Computed properties of SrPtPdZn (R3m)

SrPtPdZn was built from SrPtCuZn (R3m) by replacing Cu by Pd.

The geometry is from r2SCAN (500 eV cutoff) under symmetry constraints. Values from the hybrid HISS+SOC, PBEsol and the machine-learned potential MACE-MPA-0 follow a separate relaxation.

Computing times, on virtual CPUs of a shared Intel Xeon server
Method | k-points | One run
r2SCAN | 11×11×11 | 2.7 min on 2 CPUs
PBEsol | 11×11×11 | 2.3 min on 1 CPU
r2SCAN+SOC | 11×11×11 | 5.3 min on 2 CPUs
HISS+SOC | 9×9×9 | 7.6 min on 16 CPUs
MACE-MPA-0 | n/a | under 1 s on 1 CPU
One run is the wall time to compute the 4-atom cell from scratch, at fixed geometry with those k-points, plus any analysis of its bands, orbitals and charges, which differs between methods.

The Fermi velocity is from interpolated bands, which at times puts it 10 to 20% too low. HISS+SOC tends to make a metal's bands too wide and its moments too large, so a GGA is often nearer to measurement. HISS is a doubly range-separated hybrid on PBE, with exact exchange only at middle range. The density of states is a broadened average over interpolated bands, and can be 20% or more from the value at the Fermi level itself.

data_SrPtPdZn
_symmetry_space_group_name_H-M 'R3m'
_symmetry_Int_Tables_number 160
_cell_length_a 4.409
_cell_length_b 4.409
_cell_length_c 15.533
_cell_angle_alpha 90
_cell_angle_beta 90
_cell_angle_gamma 120
loop_
_atom_site_label
_atom_site_fract_x
_atom_site_fract_y
_atom_site_fract_z
Pd1 0 0 0.8043
Zn1 0 0 0.5092
Sr1 0 0 0.0008
Pt1 0 0 0.1993

At 0 K, r2SCAN finds no imaginary vibration at the zone centre.

Property | r2SCAN | HISS+SOC | PBEsol | MACE-MPA-0
Formation energy (eV/atom) | −0.693 | n/a | −0.592 | −0.653
Volume per atom (Å³) | 21.79 | 21.93 | 21.30 | 22.44
Bulk modulus (GPa) | n/a | n/a | n/a | 58
Density of states at E_F (states/eV per atom) | 0.31 | 0.25 | 0.32 | n/a
Highest phonon at Γ (cm⁻¹) | 209 | n/a | 218 | 178
Mean Fermi velocity (10⁵ m/s) | 7.1 | 8.7 | 6.8 | n/a

It has no band gap in r2SCAN. It has none in HISS+SOC either.